Relaxed structures: Si5C4Ge

Biaxial strain was applied to Si5C4Ge in the (001) plane. Positive strain is tensile. The atoms and the rest of the lattice relaxed, so that the only stress is the imposed one.

Si5C4Ge (I-4), -1% biaxial strain in the (001) plane, relaxed in PBE:
{"group": "I-4", "cell": {"a": 7.199, "c": 4.655}, "sites": [["C", "8g", 0.0981, 0.3098, 0.9984], ["Ge", "2b", 0, 0, 0.5], ["Si", "2c", 0, 0.5, 0.25], ["Si", "8g", 0.1146, 0.7753, 0.79]]}

Si5C4Ge (I-4), -0.5% biaxial strain in the (001) plane, relaxed in PBE:
{"group": "I-4", "cell": {"a": 7.236, "c": 4.64}, "sites": [["C", "8g", 0.0981, 0.3097, 0.9984], ["Ge", "2b", 0, 0, 0.5], ["Si", "2c", 0, 0.5, 0.25], ["Si", "8g", 0.1145, 0.7754, 0.7898]]}

Si5C4Ge (I-4), +0.5% biaxial strain in the (001) plane, relaxed in PBE:
{"group": "I-4", "cell": {"a": 7.308, "c": 4.61}, "sites": [["C", "8g", 0.0981, 0.3095, 0.9984], ["Ge", "2b", 0, 0, 0.5], ["Si", "2c", 0, 0.5, 0.25], ["Si", "8g", 0.1141, 0.7755, 0.7894]]}

Si5C4Ge (I-4), +1% biaxial strain in the (001) plane, relaxed in PBE:
{"group": "I-4", "cell": {"a": 7.345, "c": 4.594}, "sites": [["C", "8g", 0.0982, 0.3094, 0.9984], ["Ge", "2b", 0, 0, 0.5], ["Si", "2c", 0, 0.5, 0.25], ["Si", "8g", 0.1139, 0.7755, 0.7892]]}

Si5C4Ge (I-4), +1% biaxial strain in the (001) plane, other dimensions held, relaxed in PBE:
{"group": "I-4", "cell": {"a": 7.345, "c": 4.625}, "sites": [["C", "8g", 0.0981, 0.3094, 0.9983], ["Ge", "2b", 0, 0, 0.5], ["Si", "2c", 0, 0.5, 0.25], ["Si", "8g", 0.1139, 0.7756, 0.7891]]}
